Computed properties of NiPd5Sn8 (P1)

This crystal was modelled from Ni3Sn4 (C2/m) by replacing 83.3% of the Ni by Pd in an ordered pattern.

The DFT code relaxed the cell in r2SCAN, with the DFT code's soft PAW datasets, plane waves to 500 eV, Gaussian smearing of 0.1 eV. That geometry also served for the hybrid HSE06. A copy was also relaxed with PBEsol.

Computing times, on virtual CPUs of a shared AMD EPYC server
Method | k-points | One run
r2SCAN | 5×5×5 | 2.7 min on 8 CPUs
PBEsol | 5×5×5 | 2.3 min on 6 CPUs
HSE06 | 5×5×5 | 15 min on 12 CPUs
One run is the wall time to compute the 14-atom cell from scratch, at fixed geometry with those k-points, plus any analysis of its bands, orbitals and charges, which differs between methods.

The properties listed below are for a state with no moment on Ni. HSE06 tends to make a metal's bands too wide and its moments too large, so a GGA is often nearer to measurement. The density of states is a broadened average over interpolated bands, and can be 20% or more from the value at the Fermi level itself.

Property | r2SCAN | HSE06 | PBEsol
Formation energy (eV/atom) | −0.381 | n/a | −0.470
Volume per atom (Å³) | 20.14 | n/a | 19.75
Density of states within 0.4 eV of E_F (states/eV per atom) | 0.38 | 0.32 | 0.40

It has no band gap in r2SCAN, and the states at the Fermi level are mainly Sn p. It has none in HSE06 either.

At 0 K, the machine-learned potential MACE-MPA-0 finds no imaginary vibration at the zone centre. Its r2SCAN energy of mixing from Ni3Sn4 and Pd3Sn4 in the C2/m structure is +5 meV/atom.

The crystal is triclinic (P1). Its primitive cell in fractional coordinates:
a, b, c = 6.684, 6.887, 6.883 Å; α, β, γ = 75.43°, 89.7°, 112.3°
Pd 0.9994 0.9964 0.9998
Pd 0.0007 0.5004 0.497
Pd 0.438 0.2772 0.0532
Pd 0.4363 0.7719 0.5585
Pd 0.5617 0.2296 0.4491
Ni 0.5671 0.7265 0.9425
Sn 0.3505 0.5035 0.3069
Sn 0.3516 0.9826 0.8285
Sn 0.6563 0.5125 0.6829
Sn 0.6489 0.9982 0.1751
Sn 0.8543 0.5549 0.12
Sn 0.8527 0.049 0.6304
Sn 0.1435 0.4474 0.8762
Sn 0.1391 0.9499 0.3798